Relaxed structures from a DFT study of interstitial Zn in CdSe (P63mc)

They can include metastable forms and reference structures, such as a clean host or a free molecule. Learned potentials proposed many of the starting structures, and made any amorphous part.

A periodic cell (Cd24Se24Zn, charge +2), relaxed in r2SCAN+rVV10:
49
Lattice="8.6326 0 -7.0431 -4.3163 7.476 -7.0431 4.3163 7.476 7.0431" pbc="T T T"
Zn 4.336 7.513 -11.621
Se 4.306 4.984 -7.888
Se 2.132 8.742 -7.9
Se 6.465 8.746 -7.891
Cd 2.151 6.247 -7.071
Cd 6.462 6.244 -7.073
Cd 4.293 9.984 -7.073
Se 4.208 2.575 -4.45
Se 8.637 9.883 -4.451
Se 0.106 10.062 -4.453
Se 8.624 2.438 -4.424
Se 6.463 6.212 -4.437
Se -2.222 6.297 -4.421
Se 2.14 6.301 -4.437
Se 4.372 10.001 -4.44
Se 6.564 13.771 -4.429
Cd 2.102 1.296 -3.522
Cd 0.155 4.925 -3.474
Cd 4.284 5.048 -3.528
Cd 8.649 5.162 -3.469
Cd 6.47 8.695 -3.533
Cd 2.217 8.777 -3.528
Cd 4.186 12.413 -3.469
Cd 6.243 1.394 -3.435
Cd -1.927 8.889 -3.421
Cd 8.657 12.231 -3.421
Se 2.136 1.261 -0.888
Se -0.011 5.013 -0.877
Se 4.305 5 -0.905
Se 8.614 4.993 -0.873
Se 2.154 8.732 -0.906
Se 6.454 8.726 -0.908
Se 10.771 8.727 -0.895
Se 0.004 12.469 -0.893
Se 4.324 12.466 -0.87
Cd -0.027 2.517 -0.088
Cd 10.782 6.229 -0.088
Cd 2.164 13.713 -0.082
Cd 4.275 2.521 -0.04
Cd 6.443 6.249 -0.036
Cd 2.166 6.251 -0.039
Cd 8.604 9.945 -0.04
Cd 0.017 9.983 -0.041
Cd 4.304 9.957 -0.034
Se 2.192 6.208 2.604
Se 6.513 6.304 2.604
Se 4.264 9.99 2.608
Cd 4.378 5.055 3.518
Cd 2.162 8.686 3.512

A periodic cell (Cd24Se24Zn), relaxed in r2SCAN+rVV10:
49
Lattice="8.6326 0 -7.0431 -4.3163 7.476 -7.0431 4.3163 7.476 7.0431" pbc="T T T"
Zn 4.317 7.468 -12.709
Cd 4.33 4.987 -10.544
Cd 6.483 8.723 -10.544
Se 4.296 4.997 -7.911
Se 2.178 8.722 -7.92
Se 6.46 8.701 -7.909
Cd 2.136 6.234 -7.035
Cd 6.463 6.215 -7.035
Cd 4.32 9.973 -7.035
Se 4.353 2.5 -4.424
Se 2.179 6.224 -4.391
Se 6.474 6.27 -4.393
Se -0.004 9.939 -4.43
Se 4.293 9.971 -4.392
Se 8.619 9.992 -4.419
Se 8.654 2.592 -4.339
Se -2.077 6.188 -4.334
Se 6.416 13.675 -4.34
Cd 6.492 1.263 -3.516
Cd 0.079 4.933 -3.462
Cd 4.338 4.986 -3.524
Cd 8.63 5.086 -3.459
Cd 2.147 8.713 -3.517
Cd 6.465 8.755 -3.519
Cd 4.253 12.434 -3.461
Se 2.195 1.263 -0.924
Se 4.332 4.987 -0.881
Se 2.16 8.691 -0.876
Se 6.457 8.729 -0.878
Se 10.758 8.745 -0.929
Se -0.014 12.391 -0.933
Se 0.003 4.965 -0.829
Se 8.648 5.003 -0.826
Se 4.281 12.456 -0.825
Cd 0.002 2.474 -0.01
Cd 4.336 2.492 -0.028
Cd 2.168 6.208 0.012
Cd 6.474 6.242 0.006
Cd 10.815 6.24 -0.018
Cd -0.002 9.93 -0.016
Cd 4.298 9.957 0.015
Cd 8.619 9.973 -0.023
Cd 2.116 13.707 -0.016
Se 6.457 6.214 2.64
Se 2.165 6.252 2.645
Se 4.351 9.948 2.648
Cd 4.299 4.957 3.481
Cd 6.519 8.71 3.489
Cd 2.155 8.752 3.481

A periodic cell (Cd24Se24Zn, charge +1, atomic moments summing to 0.6 μB), relaxed in r2SCAN+rVV10:
49
Lattice="8.6326 0 -7.0431 -4.3163 7.476 -7.0431 4.3163 7.476 7.0431" pbc="T T T"
Zn 4.328 7.509 -12.433
Se 4.296 4.996 -7.872
Se 2.149 8.742 -7.879
Se 6.469 8.733 -7.877
Cd 2.135 6.248 -7.028
Cd 6.458 6.238 -7.029
Cd 4.311 9.982 -7.03
Se 4.302 2.534 -4.407
Se 8.641 2.485 -4.388
Se -2.189 6.276 -4.383
Se 2.151 6.273 -4.393
Se 6.468 6.251 -4.395
Se 0.033 10.002 -4.412
Se 4.334 10.003 -4.396
Se 8.634 9.966 -4.405
Se 6.527 13.757 -4.4
Cd 2.156 1.275 -3.542
Cd 0.051 4.978 -3.502
Cd 4.306 5.022 -3.521
Cd 8.637 5.07 -3.499
Cd 6.474 8.74 -3.516
Cd 2.18 8.759 -3.513
Cd 4.278 12.471 -3.503
Cd 6.398 1.326 -3.44
Cd -2.065 8.803 -3.436
Cd 8.643 12.386 -3.431
Se 2.161 1.269 -0.897
Se -0.017 5.01 -0.87
Se 4.307 4.999 -0.884
Se 8.613 4.99 -0.869
Se 2.154 8.726 -0.879
Se 6.459 8.737 -0.88
Se 10.766 8.74 -0.898
Se -0.009 12.447 -0.901
Se 4.312 12.471 -0.869
Cd -0.012 2.52 -0.068
Cd 10.772 6.231 -0.074
Cd 2.152 13.711 -0.064
Cd 4.301 2.521 -0.005
Cd 2.157 6.24 -0.008
Cd 6.45 6.252 -0.014
Cd 0.011 9.97 0
Cd 4.301 9.97 -0.005
Cd 8.609 9.964 -0.002
Se 2.169 6.237 2.632
Se 6.486 6.264 2.628
Se 4.31 9.989 2.635
Cd 4.334 5.015 3.5
Cd 2.165 8.73 3.502

A periodic cell (Cd24Se24Zn, charge +2), relaxed in r2SCAN+rVV10:
49
Lattice="8.6326 0 -7.0431 -4.3163 7.476 -7.0431 4.3163 7.476 7.0431" pbc="T T T"
Cd 4.247 7.491 -12.92
Cd 6.475 8.745 -10.517
Se 4.253 4.862 -7.917
Se 2.028 8.678 -7.928
Se 6.382 8.711 -7.912
Cd 8.457 2.719 -7.202
Cd 2.145 6.193 -7.06
Cd 4.201 9.922 -7.092
Cd 6.321 6.229 -7.039
Cd 8.539 9.953 -7.014
Se 6.462 13.685 -4.594
Se 8.525 2.415 -4.459
Se -2.314 6.234 -4.492
Se 4.284 9.913 -4.455
Se 4.173 2.462 -4.389
Se 2.092 6.237 -4.433
Se 6.387 6.152 -4.409
Se 8.584 9.871 -4.378
Se -0.048 9.969 -4.393
Cd -0.029 4.958 -3.627
Cd 4.213 12.376 -3.615
Cd 6.282 1.22 -3.493
Cd 4.216 4.955 -3.517
Cd 8.576 5.02 -3.53
Cd 6.408 8.645 -3.532
Cd 10.727 8.624 -3.474
Cd 2.116 8.721 -3.536
Cd 8.541 12.32 -3.482
Se -0.116 5.128 -0.991
Se 4.372 12.344 -0.98
Se 4.225 4.909 -0.88
Se 8.588 4.966 -0.882
Se 6.401 8.642 -0.894
Se 2.05 8.734 -0.898
Se 1.956 1.166 -0.816
Se 10.743 8.484 -0.784
Se -0.214 12.503 -0.814
Cd 2.229 13.496 -0.19
Zn 10.568 6.047 -0.092
Cd 4.17 2.429 0.016
Cd 2.114 6.24 -0.041
Cd 6.369 6.17 0.001
Cd 8.556 9.832 0.02
Cd 4.247 9.863 -0.007
Se 2.101 6.172 2.604
Se 4.188 9.937 2.644
Se 6.405 6.216 2.656
Cd 4.248 4.974 3.543
Cd 6.342 8.701 3.537

A periodic cell (Cd24Se24Zn, charge +1, atomic moments summing to 0.6 μB), relaxed in r2SCAN+rVV10:
49
Lattice="8.6326 0 -7.0431 -4.3163 7.476 -7.0431 4.3163 7.476 7.0431" pbc="T T T"
Cd 4.324 4.999 -10.573
Cd 6.449 8.735 -10.584
Se 4.269 5.004 -7.932
Se 6.459 8.709 -7.942
Se 2.111 8.77 -7.916
Cd 8.558 2.459 -7.061
Cd 6.453 6.216 -7.087
Cd 2.105 6.182 -7.044
Cd 8.604 9.953 -7.031
Cd -0.164 9.888 -6.948
Cd 4.384 9.899 -6.934
Se 4.283 2.512 -4.429
Se 8.623 2.514 -4.412
Se -2.167 6.253 -4.395
Se 2.119 6.285 -4.412
Se 6.476 6.299 -4.44
Se 8.628 9.997 -4.397
Se 6.466 13.687 -4.413
Se -0.009 9.992 -4.345
Se 4.299 10.001 -4.337
Cd 6.454 1.219 -3.62
Cd 4.293 5.034 -3.634
Cd 8.665 5.048 -3.614
Cd 2.136 1.283 -3.544
Cd -0.016 5.007 -3.52
Cd 2.148 8.742 -3.486
Cd 6.484 8.759 -3.525
Cd 10.781 8.762 -3.525
Cd 4.304 12.494 -3.508
Zn 6.462 3.735 -1.889
Se 2.069 1.209 -0.9
Se 4.295 4.916 -0.914
Se -0.024 4.955 -0.877
Se 8.551 4.961 -0.872
Se 2.131 8.719 -0.856
Se 6.406 8.749 -0.887
Se 10.702 8.709 -0.881
Se -0.067 12.436 -0.871
Se 4.247 12.484 -0.871
Cd 2.109 6.232 -0.011
Cd 10.766 6.236 -0.009
Cd 4.264 9.994 0.017
Cd 8.566 9.985 -0.025
Cd 2.076 13.689 0.014
Cd 6.403 6.33 0.078
Se 2.193 6.275 2.635
Se 6.468 6.256 2.68
Se 4.3 10.004 2.651
Cd 4.316 5.004 3.536

A periodic cell (Cd24Se24Zn, charge +1, atomic moments summing to 0.6 μB), relaxed in r2SCAN+rVV10:
49
Lattice="8.6326 0 -7.0431 -4.3163 7.476 -7.0431 4.3163 7.476 7.0431" pbc="T T T"
Cd 4.259 7.483 -12.857
Cd 6.439 8.718 -10.546
Se 4.224 4.896 -7.936
Se 2.063 8.685 -7.944
Se 6.373 8.681 -7.929
Cd 8.495 2.61 -7.148
Cd 2.098 6.197 -7.06
Cd 4.222 9.943 -7.088
Cd 6.334 6.201 -7.047
Cd 8.525 9.934 -7.046
Se 6.383 13.648 -4.542
Se 4.219 2.461 -4.428
Se 8.54 2.505 -4.393
Se -2.23 6.18 -4.422
Se 2.106 6.211 -4.427
Se 6.391 6.191 -4.412
Se -0.068 9.936 -4.425
Se 4.242 9.914 -4.448
Se 8.561 9.899 -4.406
Cd -0.012 4.927 -3.577
Cd 4.195 12.384 -3.575
Cd 6.335 1.217 -3.522
Cd 4.243 4.948 -3.529
Cd 8.57 5.043 -3.487
Cd 2.089 8.699 -3.539
Cd 6.389 8.68 -3.538
Cd 10.713 8.652 -3.511
Cd 8.544 12.361 -3.514
Se 2.033 1.194 -0.886
Se 4.251 4.934 -0.892
Se -0.104 5.038 -0.934
Se 2.05 8.704 -0.902
Se 6.378 8.654 -0.899
Se 4.288 12.37 -0.928
Se -0.224 12.452 -0.863
Se 8.637 5.003 -0.837
Se 10.705 8.529 -0.848
Zn 10.63 6.115 -0.065
Cd 2.139 13.552 -0.134
Cd 4.202 2.442 -0.022
Cd 2.103 6.212 -0.039
Cd 6.399 6.18 0.006
Cd 4.226 9.88 -0.001
Cd 8.547 9.859 -0.024
Se 2.089 6.19 2.598
Se 6.372 6.185 2.649
Se 4.223 9.91 2.64
Cd 4.212 4.943 3.518
Cd 6.391 8.686 3.502

A periodic cell (Cd48Se48Zn, charge +2), relaxed in r2SCAN+rVV10:
97
Lattice="0 0 14.0861 12.9489 7.476 0 0 14.9521 0" pbc="T T T"
Cd 8.636 9.941 0.024
Cd 0.017 9.953 0.03
Cd 6.484 13.679 0.012
Cd 10.796 13.676 0.044
Cd 4.317 17.418 0.033
Cd 8.628 17.42 0.036
Se 0.004 2.459 2.608
Se 2.182 6.221 2.615
Se 6.455 6.231 2.606
Se 4.307 9.97 2.633
Se 2.167 13.676 2.629
Se 6.477 13.689 2.647
Se 10.815 21.181 2.619
Se 8.634 9.974 2.672
Se 10.784 13.679 2.694
Se 4.343 17.411 2.68
Se 8.615 17.437 2.689
Se 12.928 17.416 2.677
Cd 0.038 4.95 3.434
Cd 8.631 5.02 3.429
Cd 4.322 4.966 3.508
Cd 2.16 8.704 3.503
Cd 6.462 8.714 3.487
Cd 10.796 8.71 3.507
Cd 0.008 12.447 3.506
Cd 4.321 12.449 3.511
Cd 2.155 16.17 3.482
Cd 10.77 16.179 3.531
Cd 8.61 12.454 3.55
Cd 6.481 16.152 3.559
Se 0.14 4.882 6.096
Se 8.623 5.152 6.093
Se 6.446 8.741 6.137
Se 2.171 16.147 6.133
Se 4.345 4.907 6.158
Se 2.129 8.711 6.156
Se 10.759 8.762 6.156
Se 4.366 12.477 6.176
Se 10.683 16.135 6.234
Se 12.945 19.895 6.16
Se 8.498 12.557 6.254
Se 6.517 16.003 6.263
Cd 10.966 13.52 6.886
Cd 8.564 17.694 6.89
Cd 0.021 2.405 7.04
Cd 2.233 6.226 7.034
Cd 6.413 6.273 7.044
Cd 10.844 6.272 7.031
Cd 4.288 9.959 7.023
Cd 8.586 9.982 7.036
Zn 6.321 13.579 6.972
Cd 2.15 13.674 7.032
Cd 4.322 17.362 7.035
Cd 12.906 17.404 7.041
Cd 8.637 14.961 8.207
Se 6.505 13.702 9.515
Se 10.705 13.722 9.624
Se 8.61 17.354 9.631
Se 4.268 2.486 9.669
Se 2.13 6.237 9.672
Se 6.444 6.186 9.679
Se 4.334 9.942 9.665
Se 8.619 9.906 9.671
Se 12.909 9.949 9.676
Se 0.016 9.961 9.677
Se 2.157 13.717 9.67
Se 10.798 21.132 9.668
Cd 4.25 12.406 10.544
Cd 2.12 1.249 10.582
Cd 0.027 4.941 10.561
Cd 4.269 4.97 10.571
Cd 8.619 5.025 10.566
Cd 2.172 8.725 10.574
Cd 6.467 8.673 10.579
Cd 10.771 8.668 10.566
Cd 8.597 12.337 10.62
Cd 0.021 12.447 10.571
Cd 6.356 16.198 10.62
Cd 10.864 16.232 10.657
Se 4.317 4.943 13.201
Se 2.163 8.712 13.207
Se 6.484 8.706 13.208
Se 10.779 8.702 13.197
Se 0.018 12.431 13.206
Se 4.351 12.445 13.167
Se 8.639 12.437 13.228
Se 12.935 12.452 13.189
Se 2.168 16.178 13.213
Se 6.477 16.17 13.227
Se 8.643 19.892 13.192
Se 10.793 16.173 13.266
Cd 6.474 6.204 14.049
Cd 2.171 6.213 14.055
Cd 12.947 9.941 14.051
Cd 4.327 9.953 14.073
Cd 2.183 13.676 14.066
Cd 10.811 21.162 14.06

A periodic cell (Cd48Se48Zn), relaxed in r2SCAN+rVV10:
97
Lattice="0 0 14.0861 12.9489 7.476 0 0 14.9521 0" pbc="T T T"
Cd 2.163 6.22 0.001
Cd 0 9.921 -0.001
Cd 4.313 9.971 -0.001
Cd 6.465 13.707 0.001
Cd 10.789 13.693 0
Zn 0.001 14.948 1.381
Se 6.457 6.228 2.64
Se 2.173 6.26 2.644
Se 0.005 9.976 2.645
Se 4.343 9.955 2.642
Se 8.646 9.967 2.64
Se 6.505 13.698 2.643
Se 10.792 13.729 2.643
Se 4.317 17.441 2.643
Se 8.622 17.427 2.64
Se 0.009 2.591 2.693
Se 10.717 6.188 2.698
Se 2.244 13.659 2.693
Cd 4.308 4.983 3.525
Cd 2.173 8.743 3.528
Cd 6.493 8.711 3.525
Cd 10.796 8.734 3.535
Cd 0.008 12.455 3.542
Cd 8.656 12.459 3.526
Cd 2.17 16.201 3.54
Cd 6.47 16.185 3.525
Cd 10.788 16.214 3.526
Cd 8.553 4.937 3.576
Cd 0.008 5.088 3.578
Cd 4.407 12.412 3.578
Se 0.004 5.01 6.213
Se 4.316 4.989 6.168
Se 8.618 4.974 6.214
Se 2.17 8.724 6.169
Se 6.479 8.717 6.168
Se 10.796 8.726 6.175
Se 4.342 12.448 6.214
Se 0.004 12.459 6.18
Se 8.64 12.465 6.168
Se 2.163 16.198 6.179
Se 6.479 16.191 6.168
Se 10.788 16.2 6.169
Cd 0.005 2.505 7.041
Cd 10.786 6.229 7.039
Cd 0.004 9.956 7.038
Cd 8.63 9.974 7.038
Cd 2.173 13.7 7.043
Cd 4.33 17.45 7.038
Cd 2.171 6.24 7.064
Cd 6.466 6.233 7.061
Cd 4.327 9.956 7.064
Cd 6.492 13.708 7.065
Cd 10.786 13.717 7.063
Cd 8.631 17.433 7.062
Se 0.003 2.495 9.682
Se 2.163 6.227 9.706
Se 6.477 6.232 9.704
Se 10.789 6.229 9.681
Se 0.003 9.94 9.675
Se 4.317 9.966 9.707
Se 8.615 9.979 9.674
Se 2.162 13.702 9.685
Se 6.475 13.707 9.707
Se 10.791 13.703 9.706
Se 8.636 17.443 9.705
Se 4.341 17.456 9.673
Cd 10.777 8.732 10.522
Cd -0.001 12.438 10.518
Cd 2.178 16.207 10.518
Cd 0.002 4.982 10.573
Cd 4.321 4.983 10.573
Cd 2.161 8.718 10.572
Cd 6.476 8.723 10.571
Cd 4.316 12.459 10.576
Cd 8.632 12.46 10.572
Cd 6.478 16.198 10.573
Cd 10.792 16.194 10.571
Cd 8.636 19.936 10.573
Se 0.002 4.968 13.222
Se 4.328 4.993 13.216
Se 8.649 4.992 13.222
Se 2.167 8.706 13.215
Se 6.462 8.723 13.212
Se 10.739 8.754 13.161
Se 4.296 12.469 13.225
Se 8.621 12.468 13.214
Se 2.221 16.231 13.151
Se 6.491 16.196 13.215
Se 10.783 16.178 13.213
Se 12.945 19.859 13.157
Cd 0.009 2.469 14.055
Cd 6.484 6.234 14.084
Cd 8.606 9.983 14.08
Cd 2.126 13.718 14.052
Cd 8.64 17.447 14.084
Cd 4.348 17.458 14.082
Cd 10.814 21.191 14.056

A periodic cell (Cd48Se48Zn, charge +1, atomic moments summing to 0.6 μB), relaxed in r2SCAN+rVV10:
97
Lattice="0 0 14.0861 12.9489 7.476 0 0 14.9521 0" pbc="T T T"
Cd 2.173 6.231 0.003
Cd 6.468 6.242 0.001
Cd 4.313 9.956 0.003
Cd 6.483 13.715 0.002
Cd 10.779 13.706 0.003
Cd 8.64 17.43 0.001
Zn 0.004 0.003 1.646
Se 4.362 2.519 2.636
Se 2.174 6.214 2.647
Se 6.498 6.255 2.645
Se 0.008 9.929 2.638
Se 4.3 9.981 2.647
Se 8.603 9.995 2.636
Se 6.467 13.728 2.647
Se 10.792 13.685 2.647
Se 8.664 17.452 2.646
Se 0.008 2.445 2.655
Se 10.841 6.259 2.659
Se 2.12 13.738 2.656
Cd 4.348 5.006 3.536
Cd 8.604 4.968 3.548
Cd 2.169 8.7 3.538
Cd 6.454 8.74 3.537
Cd 8.617 12.481 3.538
Cd 6.508 16.214 3.537
Cd 10.795 16.172 3.537
Cd 2.272 1.314 3.628
Cd 0.009 5.029 3.55
Cd 10.693 8.789 3.626
Cd 0.009 12.342 3.629
Cd 4.357 12.448 3.55
Se 2.169 1.253 6.233
Se 0.006 4.986 6.178
Se 4.326 4.991 6.171
Se 8.64 4.989 6.177
Se 2.165 8.719 6.173
Se 6.474 8.728 6.172
Se 10.79 8.729 6.231
Se 0.006 12.455 6.233
Se 4.32 12.464 6.179
Se 8.633 12.467 6.172
Se 6.485 16.203 6.172
Se 10.795 16.195 6.172
Cd 6.479 6.24 7.05
Cd 0.005 2.512 7.078
Cd 4.35 2.511 7.064
Cd 2.17 6.23 7.052
Cd 10.783 6.226 7.077
Cd 0.006 9.937 7.065
Cd 4.317 9.967 7.053
Cd 8.61 9.987 7.065
Cd 2.178 13.701 7.079
Cd 6.481 13.716 7.053
Cd 10.79 13.707 7.052
Cd 8.643 17.444 7.05
Se 0.002 2.495 9.715
Se 4.334 2.502 9.698
Se 2.163 6.227 9.693
Se 6.479 6.235 9.691
Se 10.792 6.23 9.714
Se 0.003 9.952 9.7
Se 4.315 9.969 9.693
Se 8.622 9.977 9.7
Se 2.163 13.706 9.715
Se 6.475 13.71 9.693
Se 10.791 13.703 9.693
Se 8.64 17.445 9.691
Cd 2.175 1.256 10.544
Cd 10.778 8.73 10.548
Cd 0.002 12.443 10.547
Cd 0.002 4.995 10.563
Cd 4.322 4.993 10.565
Cd 8.625 4.979 10.56
Cd 2.166 8.715 10.566
Cd 6.469 8.723 10.564
Cd 4.327 12.456 10.564
Cd 8.631 12.468 10.565
Cd 6.485 16.198 10.565
Cd 10.788 16.191 10.564
Se 0.001 5.006 13.216
Se 4.323 4.992 13.21
Se 2.163 8.713 13.211
Se 6.466 8.724 13.209
Se 10.767 8.733 13.204
Se -0.001 12.429 13.203
Se 4.335 12.449 13.216
Se 8.627 12.466 13.21
Se 2.188 16.214 13.198
Se 6.485 16.198 13.21
Se 10.789 16.188 13.209
Se 8.611 19.922 13.213
Cd 0.003 2.517 14.002
Cd 2.181 13.693 14.003
Cd 10.764 21.162 14.004
Cd 4.345 2.507 14.073
Cd 0.002 9.935 14.076
Cd 8.609 9.982 14.074

A periodic cell (Cd24Se24Zn, charge +2), relaxed in r2SCAN+rVV10:
49
Lattice="8.6326 0 -7.0431 -4.3163 7.476 -7.0431 4.3163 7.476 7.0431" pbc="T T T"
Zn 4.278 7.481 -8.207
Se 4.281 5.09 -7.939
Se 2.202 8.689 -7.93
Se 6.344 8.686 -7.938
Cd 1.904 6.103 -6.926
Cd 6.656 6.116 -6.929
Cd 4.273 10.239 -6.933
Se 4.276 2.547 -4.397
Se 8.624 2.523 -4.395
Se -2.179 6.257 -4.405
Se 2.137 6.258 -4.355
Se 6.471 6.255 -4.355
Se 0.012 10.01 -4.398
Se 4.306 10.018 -4.357
Se 8.612 9.96 -4.402
Se 6.47 13.754 -4.394
Cd 6.436 1.309 -3.6
Cd -2.143 8.761 -3.606
Cd 8.618 12.45 -3.616
Cd -0.035 4.993 -3.55
Cd 4.304 5.023 -3.529
Cd 8.659 5.013 -3.545
Cd 6.453 8.748 -3.534
Cd 2.154 8.757 -3.542
Cd 4.303 12.532 -3.549
Se 2.155 1.222 -0.902
Se 0.059 4.941 -0.917
Se 4.336 4.995 -0.898
Se 8.602 5.118 -0.912
Se 2.088 8.69 -0.909
Se 6.415 8.79 -0.903
Se 10.786 8.785 -0.906
Se 4.177 12.418 -0.917
Se -0.092 12.471 -0.908
Cd 0.015 2.474 0.009
Cd 4.162 2.576 0.045
Cd 2.174 6.219 -0.001
Cd 6.433 6.308 0.004
Cd 10.764 6.306 0.009
Cd 4.226 9.944 0.002
Cd 0.097 10.061 0.043
Cd 2.064 13.699 -0.003
Cd 8.602 9.813 0.051
Se 2.156 6.26 2.624
Se 6.462 6.272 2.629
Se 4.298 9.996 2.625
Cd 4.313 5.038 3.492
Cd 2.166 8.737 3.493
Cd 6.438 8.749 3.499

A periodic cell (Cd24Se24Zn, charge +2), relaxed in r2SCAN+rVV10:
49
Lattice="8.6326 0 -7.0431 -4.3163 7.476 -7.0431 4.3163 7.476 7.0431" pbc="T T T"
Cd 4.362 4.975 -10.527
Se 2.199 8.691 -7.989
Se 6.581 8.693 -8.018
Se 4.384 4.957 -7.895
Cd 2.141 6.063 -7.228
Cd 4.491 10.003 -7.235
Cd 6.528 6.237 -7.059
Cd 6.523 13.695 -7.079
Cd 8.569 10.011 -6.906
Zn 2.259 8.705 -5.579
Se 2.191 6.399 -4.465
Se 0.179 9.904 -4.503
Se 4.202 9.858 -4.455
Se 4.317 2.523 -4.392
Se 8.733 2.514 -4.424
Se -2.136 6.197 -4.431
Se 6.538 6.234 -4.431
Se 6.505 13.64 -4.413
Se 8.615 9.953 -4.301
Cd 6.529 1.24 -3.865
Cd 4.372 5.045 -3.596
Cd -2.068 8.681 -3.635
Cd 4.301 12.436 -3.62
Cd 2.191 1.224 -3.51
Cd 0.038 5.047 -3.54
Cd 8.665 4.993 -3.499
Cd 6.451 8.687 -3.518
Cd 0.079 12.435 -3.528
Cd 2.069 8.751 -2.918
Se 4.28 12.39 -0.967
Se 2.139 1.186 -0.876
Se 0.038 4.994 -0.909
Se 4.316 5.027 -0.948
Se 8.64 5.017 -0.867
Se 6.479 8.718 -0.888
Se 10.815 8.714 -0.862
Se 0.02 12.412 -0.899
Se 2.177 8.706 -0.433
Cd 4.248 2.534 -0.249
Cd 0.01 2.511 -0.039
Cd 6.463 6.236 -0.017
Cd 8.644 9.929 -0.006
Cd 2.161 13.647 -0.014
Cd 2.162 6.107 0.115
Cd 4.432 9.999 0.112
Se 6.492 6.237 2.61
Se 2.22 6.198 2.724
Se 4.376 10.013 2.724
Cd 2.203 8.727 3.535

A periodic cell (Cd24Se24Zn, charge +2), relaxed in r2SCAN+rVV10:
49
Lattice="8.6326 0 -7.0431 -4.3163 7.476 -7.0431 4.3163 7.476 7.0431" pbc="T T T"
Zn 1.443 6.593 -9.166
Se 2.065 8.605 -7.971
Se 4.23 5.01 -7.948
Se 6.503 8.64 -7.925
Cd 4.368 9.878 -7.145
Cd 8.632 2.486 -7.023
Cd 6.42 6.173 -6.998
Cd -0.081 9.944 -7.005
Cd 8.594 9.947 -6.995
Cd 2.282 6.115 -6.594
Se 4.291 9.801 -4.499
Se 4.246 2.549 -4.424
Se 8.749 2.536 -4.383
Se -2.181 6.214 -4.433
Se 6.431 6.209 -4.373
Se -0.002 9.985 -4.386
Se 8.609 9.982 -4.365
Se 6.384 13.74 -4.409
Se 2.094 6.218 -4.091
Cd 6.505 1.488 -3.753
Cd 4.111 12.253 -3.78
Cd 8.619 12.47 -3.579
Cd 2.128 1.273 -3.513
Cd 8.61 5.029 -3.509
Cd -2.098 8.669 -3.507
Cd 6.491 8.693 -3.52
Cd 10.792 8.763 -3.515
Cd -0.125 4.935 -3.421
Cd 4.334 4.981 -3.405
Cd 2.108 8.773 -3.437
Se 4.341 12.501 -0.953
Se 2.124 1.232 -0.889
Se 6.47 8.698 -0.891
Se 10.767 8.758 -0.852
Se 8.519 4.915 -0.849
Se -0.045 4.976 -0.808
Se 4.263 4.953 -0.791
Se 2.145 8.759 -0.818
Se -0.034 12.434 -0.838
Cd 10.702 6.22 -0.277
Cd 2.111 6.248 0.037
Cd 6.394 6.232 0.032
Cd 4.345 9.897 0.008
Cd 8.587 9.982 -0.028
Cd 2.114 13.72 -0.022
Se 4.308 9.993 2.626
Se 2.127 6.272 2.684
Se 6.397 6.259 2.67
Cd 4.249 4.987 3.55

A periodic cell (Cd24Se24Zn, charge +2), relaxed in HSE06:
49
Lattice="8.6326 0 -7.0431 -4.3163 7.476 -7.0431 4.3163 7.476 7.0431" pbc="T T T"
Cd 4.249 7.487 -12.929
Cd 6.479 8.746 -10.516
Se 4.256 4.868 -7.917
Se 2.024 8.674 -7.927
Se 6.378 8.712 -7.915
Cd 8.468 2.727 -7.204
Cd 2.143 6.191 -7.057
Cd 4.196 9.918 -7.088
Cd 6.327 6.231 -7.042
Cd 8.536 9.947 -7.013
Se 6.474 13.693 -4.591
Se 8.528 2.397 -4.469
Se -2.327 6.242 -4.5
Se 4.28 9.912 -4.452
Se 4.172 2.46 -4.385
Se 2.094 6.235 -4.431
Se 6.386 6.154 -4.413
Se 8.581 9.869 -4.376
Se -0.048 9.969 -4.39
Cd -0.033 4.962 -3.63
Cd 4.217 12.377 -3.616
Cd 6.283 1.23 -3.491
Cd 4.218 4.954 -3.515
Cd 8.572 5.013 -3.539
Cd 6.405 8.644 -3.531
Cd 10.728 8.623 -3.48
Cd 2.114 8.72 -3.533
Cd 8.546 12.314 -3.482
Se -0.113 5.122 -0.992
Se 4.37 12.342 -0.977
Se 4.217 4.912 -0.879
Se 8.577 4.959 -0.889
Se 6.401 8.635 -0.891
Se 2.055 8.737 -0.896
Se 1.957 1.164 -0.814
Se 10.748 8.505 -0.784
Se -0.2 12.503 -0.808
Cd 2.243 13.497 -0.192
Zn 10.564 6.056 -0.1
Cd 4.169 2.432 0.018
Cd 2.111 6.244 -0.041
Cd 6.363 6.165 0.004
Cd 8.548 9.837 0.022
Cd 4.252 9.859 -0.005
Se 2.098 6.171 2.605
Se 4.192 9.94 2.648
Se 6.404 6.211 2.661
Cd 4.245 4.972 3.542
Cd 6.342 8.699 3.538

A periodic cell (Cd24Se24Zn, charge +1, net moment 1 μB), relaxed in HSE06:
49
Lattice="8.6326 0 -7.0431 -4.3163 7.476 -7.0431 4.3163 7.476 7.0431" pbc="T T T"
Zn 4.328 7.509 -12.433
Se 4.296 4.996 -7.872
Se 2.149 8.742 -7.879
Se 6.469 8.733 -7.877
Cd 2.135 6.248 -7.028
Cd 6.458 6.238 -7.029
Cd 4.311 9.982 -7.03
Se 4.302 2.534 -4.407
Se 8.641 2.485 -4.388
Se -2.189 6.276 -4.383
Se 2.151 6.273 -4.393
Se 6.468 6.251 -4.395
Se 0.033 10.002 -4.412
Se 4.334 10.003 -4.396
Se 8.634 9.966 -4.405
Se 6.527 13.757 -4.4
Cd 2.156 1.275 -3.542
Cd 0.051 4.978 -3.502
Cd 4.306 5.022 -3.521
Cd 8.637 5.07 -3.499
Cd 6.474 8.74 -3.516
Cd 2.18 8.759 -3.513
Cd 4.278 12.471 -3.503
Cd 6.398 1.326 -3.44
Cd -2.065 8.803 -3.436
Cd 8.643 12.386 -3.431
Se 2.161 1.269 -0.897
Se -0.017 5.01 -0.87
Se 4.307 4.999 -0.884
Se 8.613 4.99 -0.869
Se 2.154 8.726 -0.879
Se 6.459 8.737 -0.88
Se 10.766 8.74 -0.898
Se -0.009 12.447 -0.901
Se 4.312 12.471 -0.869
Cd -0.012 2.52 -0.068
Cd 10.772 6.231 -0.074
Cd 2.152 13.711 -0.064
Cd 4.301 2.521 -0.005
Cd 2.157 6.24 -0.008
Cd 6.45 6.252 -0.014
Cd 0.011 9.97 0
Cd 4.301 9.97 -0.005
Cd 8.609 9.964 -0.002
Se 2.169 6.237 2.632
Se 6.486 6.264 2.628
Se 4.31 9.989 2.635
Cd 4.334 5.015 3.5
Cd 2.165 8.73 3.502
